Relaxed structures: CuAl7

In CuAl7, one Cu atom in 4 was replaced by Li, Co or Au. All runs used one cell of 32 atoms, in which the atoms and the lattice relaxed.

CuAl7 (P4/mmm), relaxed in r2SCAN+rVV10:
{"group": "P4/mmm", "cell": {"a": 3.938, "c": 7.853}, "sites": [["Al", "1a", 0, 0, 0], ["Al", "1b", 0, 0, 0.5], ["Al", "1c", 0.5, 0.5, 0], ["Al", "4i", 0, 0.5, 0.2588], ["Cu", "1d", 0.5, 0.5, 0.5]]}

Li substituting for Cu in CuAl7 (P4/mmm), 1 in 4, relaxed in r2SCAN:
{"group": "I4/mmm", "cell": {"a": 7.909, "c": 15.807}, "sites": [["Al", "4d", 0, 0.5, 0.25], ["Al", "4e", 0, 0, 0.2489], ["Al", "8f", 0.25, 0.25, 0.25], ["Al", "8h", 0.2484, 0.2484, 0.5], ["Al", "16n", 0, 0.2486, 0.3789], ["Al", "16n", 0, 0.2525, 0.1219], ["Cu", "2b", 0, 0, 0.5], ["Cu", "4c", 0, 0.5, 0], ["Li", "2a", 0, 0, 0]]}

Li substituting for Cu in CuAl7 (P4/mmm), 1 in 4, relaxed in PBEsol:
{"group": "I4/mmm", "cell": {"a": 7.931, "c": 15.849}, "sites": [["Al", "4d", 0, 0.5, 0.25], ["Al", "4e", 0, 0, 0.2492], ["Al", "8f", 0.25, 0.25, 0.25], ["Al", "8h", 0.2486, 0.2486, 0.5], ["Al", "16n", 0, 0.2486, 0.3795], ["Al", "16n", 0, 0.2526, 0.1216], ["Cu", "2b", 0, 0, 0.5], ["Cu", "4c", 0, 0.5, 0], ["Li", "2a", 0, 0, 0]]}

Li substituting for Cu in CuAl7 (P4/mmm), 1 in 4, relaxed in r2SCAN+rVV10:
{"group": "I4/mmm", "cell": {"a": 7.899, "c": 15.781}, "sites": [["Al", "4d", 0, 0.5, 0.25], ["Al", "4e", 0, 0, 0.2488], ["Al", "8f", 0.25, 0.25, 0.25], ["Al", "8h", 0.2483, 0.2483, 0.5], ["Al", "16n", 0, 0.2486, 0.3789], ["Al", "16n", 0, 0.2525, 0.1218], ["Cu", "2b", 0, 0, 0.5], ["Cu", "4c", 0, 0.5, 0], ["Li", "2a", 0, 0, 0]]}

Co substituting for Cu in CuAl7 (P4/mmm), 1 in 4, relaxed in r2SCAN:
{"group": "I4/mmm", "cell": {"a": 7.895, "c": 15.517}, "sites": [["Al", "4d", 0, 0.5, 0.25], ["Al", "4e", 0, 0, 0.2537], ["Al", "8f", 0.25, 0.25, 0.25], ["Al", "8h", 0.2436, 0.2436, 0], ["Al", "16n", 0, 0.2443, 0.1199], ["Al", "16n", 0, 0.2518, 0.3817], ["Co", "2a", 0, 0, 0], ["Cu", "2b", 0, 0, 0.5], ["Cu", "4c", 0, 0.5, 0]]}

Co substituting for Cu in CuAl7 (P4/mmm), 1 in 4, relaxed in PBEsol:
{"group": "I4/mmm", "cell": {"a": 7.923, "c": 15.539}, "sites": [["Al", "4d", 0, 0.5, 0.25], ["Al", "4e", 0, 0, 0.254], ["Al", "8f", 0.25, 0.25, 0.25], ["Al", "8h", 0.2434, 0.2434, 0], ["Al", "16n", 0, 0.2441, 0.1196], ["Al", "16n", 0, 0.252, 0.3822], ["Co", "2a", 0, 0, 0], ["Cu", "2b", 0, 0, 0.5], ["Cu", "4c", 0, 0.5, 0]]}

Co substituting for Cu in CuAl7 (P4/mmm), 1 in 4, relaxed in r2SCAN+rVV10:
{"group": "I4/mmm", "cell": {"a": 7.883, "c": 15.501}, "sites": [["Al", "4d", 0, 0.5, 0.25], ["Al", "4e", 0, 0, 0.2538], ["Al", "8f", 0.25, 0.25, 0.25], ["Al", "8h", 0.2435, 0.2435, 0], ["Al", "16n", 0, 0.2444, 0.12], ["Al", "16n", 0, 0.2518, 0.3818], ["Co", "2a", 0, 0, 0], ["Cu", "2b", 0, 0, 0.5], ["Cu", "4c", 0, 0.5, 0]]}

Au substituting for Cu in CuAl7 (P4/mmm), 1 in 4, relaxed in r2SCAN:
{"group": "I4/mmm", "cell": {"a": 7.918, "c": 15.787}, "sites": [["Al", "4d", 0, 0.5, 0.25], ["Al", "4e", 0, 0, 0.2496], ["Al", "8f", 0.25, 0.25, 0.25], ["Al", "8h", 0.2452, 0.2452, 0.5], ["Al", "16n", 0, 0.2492, 0.3786], ["Al", "16n", 0, 0.2545, 0.1222], ["Au", "2a", 0, 0, 0], ["Cu", "2b", 0, 0, 0.5], ["Cu", "4c", 0, 0.5, 0]]}

Au substituting for Cu in CuAl7 (P4/mmm), 1 in 4, relaxed in PBEsol:
{"group": "I4/mmm", "cell": {"a": 7.935, "c": 15.851}, "sites": [["Al", "4d", 0, 0.5, 0.25], ["Al", "4e", 0, 0, 0.2495], ["Al", "8f", 0.25, 0.25, 0.25], ["Al", "8h", 0.2453, 0.2453, 0.5], ["Al", "16n", 0, 0.2492, 0.379], ["Al", "16n", 0, 0.2545, 0.1216], ["Au", "2a", 0, 0, 0], ["Cu", "2b", 0, 0, 0.5], ["Cu", "4c", 0, 0.5, 0]]}

Au substituting for Cu in CuAl7 (P4/mmm), 1 in 4, relaxed in r2SCAN+rVV10:
{"group": "I4/mmm", "cell": {"a": 7.907, "c": 15.762}, "sites": [["Al", "4d", 0, 0.5, 0.25], ["Al", "4e", 0, 0, 0.2496], ["Al", "8f", 0.25, 0.25, 0.25], ["Al", "8h", 0.2453, 0.2453, 0.5], ["Al", "16n", 0, 0.2492, 0.3787], ["Al", "16n", 0, 0.2545, 0.1221], ["Au", "2a", 0, 0, 0], ["Cu", "2b", 0, 0, 0.5], ["Cu", "4c", 0, 0.5, 0]]}
